Relaxed structures: Hf2Zr3S10

Sheets with different numbers of layers were taken from layered Hf2Zr3S10, stacked as in the bulk. Each sheet stands free in vacuum, and its atoms and in-plane lattice relaxed.

Hf2Zr3S10 (C2/m), relaxed in r2SCAN+D3(BJ):
{"group": "C2/m", "cell": {"a": 22.306, "b": 3.655, "c": 8.625, "beta": 105.55}, "sites": [["Hf", "4i", 0.2002, 0, 0.5989], ["S", "4i", 0.0174, 0, 0.718], ["S", "4i", 0.0829, 0.5, 0.0803], ["S", "4i", 0.1185, 0.5, 0.5172], ["S", "4i", 0.1833, 0, 0.8783], ["S", "4i", 0.2179, 0, 0.32], ["Zr", "2a", 0, 0, 0], ["Zr", "4i", 0.1003, 0.5, 0.7985]]}

Hf2Zr3S10 (C2/m), relaxed in PBE+D3(BJ):
{"group": "C2/m", "cell": {"a": 22.041, "b": 3.625, "c": 8.505, "beta": 106.19}, "sites": [["Hf", "4i", 0.2001, 0, 0.5992], ["S", "4i", 0.0157, 0, 0.7132], ["S", "4i", 0.0845, 0.5, 0.0854], ["S", "4i", 0.1166, 0.5, 0.5125], ["S", "4i", 0.1848, 0, 0.8839], ["S", "4i", 0.2162, 0, 0.3147], ["Zr", "2a", 0, 0, 0], ["Zr", "4i", 0.1001, 0.5, 0.7989]]}

A sheet of Hf2Zr3S10 (C2/m), 1 layer, relaxed in r2SCAN+D3(BJ):
15
Lattice="15.9579 -0.0004 0 -0.4205 3.6398 0 0 0 15.9314" pbc="T T F"
S 4.23 0.489 6.538
S 10.464 1.209 6.521
S 0.853 1.943 6.527
S 7.132 2.668 6.538
S 13.434 3.396 6.514
Zr 0 0 7.966
Hf 6.311 0.729 7.975
Zr 12.582 1.454 7.952
Zr 2.956 2.186 7.979
Hf 9.226 2.91 7.957
S 2.104 0.243 9.417
S 8.406 0.971 9.393
S 14.684 1.697 9.404
S 5.073 2.43 9.41
S 11.308 3.151 9.393

A sheet of Hf2Zr3S10 (C2/m), 1 layer, relaxed in PBE+D3(BJ):
15
Lattice="15.8431 -0.0014 0 -0.4177 3.6156 0 0 0 15.9314" pbc="T T F"
S 4.192 0.484 6.518
S 10.396 1.201 6.502
S 0.844 1.929 6.509
S 7.08 2.65 6.517
S 13.339 3.373 6.498
Zr 0 0 7.966
Hf 6.262 0.724 7.974
Zr 12.496 1.444 7.954
Zr 2.93 2.17 7.977
Hf 9.163 2.891 7.958
S 2.087 0.241 9.434
S 8.345 0.964 9.415
S 14.581 1.685 9.422
S 5.03 2.413 9.429
S 11.233 3.13 9.413

A sheet of Hf2Zr3S10 (C2/m), 2 layers, relaxed in r2SCAN+D3(BJ):
30
Lattice="15.9431 -0.0004 0 -0.4201 3.6363 0 0 0 21.6696" pbc="T T F"
S 13.419 3.393 6.448
S 4.229 0.489 6.465
S 10.456 1.208 6.458
S 0.852 1.941 6.454
S 7.129 2.666 6.47
Zr 0.001 0 7.895
Hf 6.306 0.729 7.905
Zr 12.572 1.453 7.891
Zr 2.953 2.184 7.905
Hf 9.219 2.908 7.894
S 2.104 0.243 9.344
S 8.396 0.97 9.329
S 14.675 1.696 9.336
S 5.067 2.428 9.339
S 11.299 3.148 9.331
S 4.192 0.484 12.326
S 10.521 1.216 12.339
S 0.809 1.936 12.331
S 7.144 2.668 12.334
S 13.423 3.393 12.341
Zr 6.296 0.727 13.775
Hf 12.6 1.456 13.776
Zr 2.923 2.18 13.765
Zr 9.247 2.911 13.779
Hf 15.513 3.635 13.765
S 2.067 0.239 15.205
S 8.401 0.971 15.222
S 14.69 1.697 15.199
S 5.024 2.423 15.216
S 11.364 3.155 15.211

A sheet of Hf2Zr3S10 (C2/m), 2 layers, relaxed in PBE+D3(BJ):
30
Lattice="15.8159 -0.0015 0 -0.417 3.6095 0 0 0 21.6696" pbc="T T F"
S 4.187 0.484 6.502
S 10.38 1.199 6.495
S 0.843 1.926 6.494
S 7.072 2.646 6.504
S 13.315 3.367 6.489
Zr 0.001 0 7.955
Hf 6.253 0.722 7.96
Zr 12.477 1.442 7.951
Zr 2.925 2.167 7.964
Hf 9.15 2.886 7.951
S 2.086 0.241 9.42
S 8.33 0.962 9.405
S 14.561 1.682 9.413
S 5.022 2.409 9.415
S 11.215 3.125 9.408
S 4.16 0.481 12.25
S 10.43 1.205 12.262
S 0.807 1.922 12.255
S 7.084 2.647 12.257
S 13.315 3.367 12.264
Zr 6.245 0.722 13.715
Hf 12.495 1.444 13.719
Zr 2.904 2.164 13.706
Zr 9.168 2.888 13.718
Hf 15.392 3.607 13.71
S 2.059 0.238 15.167
S 8.33 0.962 15.181
S 14.573 1.684 15.166
S 4.986 2.405 15.175
S 11.265 3.13 15.175
